Relaxed structures: Ti6ZnBi

In Ti6ZnBi, one Bi atom in 4 was replaced by Ge, In or Pb. All runs used one cell of 32 atoms, in which the atoms and the lattice relaxed.

Ti6ZnBi (Pm-3), relaxed in r2SCAN+rVV10:
{"group": "Pm-3", "cell": {"a": 5.157}, "sites": [["Bi", "1b", 0.5, 0.5, 0.5], ["Ti", "6g", 0, 0.2412, 0.5], ["Zn", "1a", 0, 0, 0]]}

Ge substituting for Bi in Ti6ZnBi (Pm-3), 1 in 4, relaxed in r2SCAN:
{"group": "Im-3", "cell": {"a": 10.283}, "sites": [["Bi", "6b", 0, 0, 0.5], ["Ge", "2a", 0, 0, 0], ["Ti", "24g", 0, 0.2416, 0.1258], ["Ti", "24g", 0, 0.2502, 0.3691], ["Zn", "8c", 0.25, 0.25, 0.25]]}

Ge substituting for Bi in Ti6ZnBi (Pm-3), 1 in 4, relaxed in PBEsol:
{"group": "Im-3", "cell": {"a": 10.183}, "sites": [["Bi", "6b", 0, 0, 0.5], ["Ge", "2a", 0, 0, 0], ["Ti", "24g", 0, 0.2418, 0.1258], ["Ti", "24g", 0, 0.2505, 0.3685], ["Zn", "8c", 0.25, 0.25, 0.25]]}

Ge substituting for Bi in Ti6ZnBi (Pm-3), 1 in 4, relaxed in r2SCAN+rVV10:
{"group": "Im-3", "cell": {"a": 10.248}, "sites": [["Bi", "6b", 0, 0, 0.5], ["Ge", "2a", 0, 0, 0], ["Ti", "24g", 0, 0.242, 0.126], ["Ti", "24g", 0, 0.2503, 0.369], ["Zn", "8c", 0.25, 0.25, 0.25]]}

Ge substituting for Bi in Ti6ZnBi (Pm-3), 1 in 4, relaxed in HSE06:
{"group": "Im-3", "cell": {"a": 10.28}, "sites": [["Bi", "6b", 0, 0, 0.5], ["Ge", "2a", 0, 0, 0], ["Ti", "24g", 0, 0.24, 0.1253], ["Ti", "24g", 0, 0.2498, 0.3703], ["Zn", "8c", 0.25, 0.25, 0.25]]}

In substituting for Bi in Ti6ZnBi (Pm-3), 1 in 4, relaxed in r2SCAN:
{"group": "Im-3", "cell": {"a": 10.331}, "sites": [["Bi", "6b", 0, 0, 0.5], ["In", "2a", 0, 0, 0], ["Ti", "24g", 0, 0.2481, 0.1278], ["Ti", "24g", 0, 0.2498, 0.3699], ["Zn", "8c", 0.25, 0.25, 0.25]]}

In substituting for Bi in Ti6ZnBi (Pm-3), 1 in 4, relaxed in PBEsol:
{"group": "Im-3", "cell": {"a": 10.23}, "sites": [["Bi", "6b", 0, 0, 0.5], ["In", "2a", 0, 0, 0], ["Ti", "24g", 0, 0.248, 0.128], ["Ti", "24g", 0, 0.2499, 0.3694], ["Zn", "8c", 0.25, 0.25, 0.25]]}

In substituting for Bi in Ti6ZnBi (Pm-3), 1 in 4, relaxed in r2SCAN+rVV10:
{"group": "Im-3", "cell": {"a": 10.296}, "sites": [["Bi", "6b", 0, 0, 0.5], ["In", "2a", 0, 0, 0], ["Ti", "24g", 0, 0.2481, 0.1279], ["Ti", "24g", 0, 0.2498, 0.3698], ["Zn", "8c", 0.25, 0.25, 0.25]]}

In substituting for Bi in Ti6ZnBi (Pm-3), 1 in 4, relaxed in HSE06:
{"group": "Im-3", "cell": {"a": 10.327}, "sites": [["Bi", "6b", 0, 0, 0.5], ["In", "2a", 0, 0, 0], ["Ti", "24g", 0, 0.2489, 0.1268], ["Ti", "24g", 0, 0.2497, 0.3708], ["Zn", "8c", 0.25, 0.25, 0.25]]}

Pb substituting for Bi in Ti6ZnBi (Pm-3), 1 in 4, relaxed in r2SCAN:
{"group": "Im-3", "cell": {"a": 10.344}, "sites": [["Bi", "6b", 0, 0, 0.5], ["Pb", "2a", 0, 0, 0], ["Ti", "24g", 0, 0.2496, 0.1286], ["Ti", "24g", 0, 0.2497, 0.3704], ["Zn", "8c", 0.25, 0.25, 0.25]]}

Pb substituting for Bi in Ti6ZnBi (Pm-3), 1 in 4, relaxed in PBEsol:
{"group": "Im-3", "cell": {"a": 10.244}, "sites": [["Bi", "6b", 0, 0, 0.5], ["Pb", "2a", 0, 0, 0], ["Ti", "24g", 0, 0.2497, 0.129], ["Ti", "24g", 0, 0.2498, 0.3699], ["Zn", "8c", 0.25, 0.25, 0.25]]}

Pb substituting for Bi in Ti6ZnBi (Pm-3), 1 in 4, relaxed in r2SCAN+rVV10:
{"group": "Im-3", "cell": {"a": 10.309}, "sites": [["Bi", "6b", 0, 0, 0.5], ["Pb", "2a", 0, 0, 0], ["Ti", "24g", 0, 0.2496, 0.1287], ["Ti", "24g", 0, 0.2497, 0.3702], ["Zn", "8c", 0.25, 0.25, 0.25]]}

Pb substituting for Bi in Ti6ZnBi (Pm-3), 1 in 4, relaxed in HSE06:
{"group": "Im-3", "cell": {"a": 10.338}, "sites": [["Bi", "6b", 0, 0, 0.5], ["Pb", "2a", 0, 0, 0], ["Ti", "24g", 0, 0.2497, 0.3713], ["Ti", "24g", 0, 0.2503, 0.1276], ["Zn", "8c", 0.25, 0.25, 0.25]]}
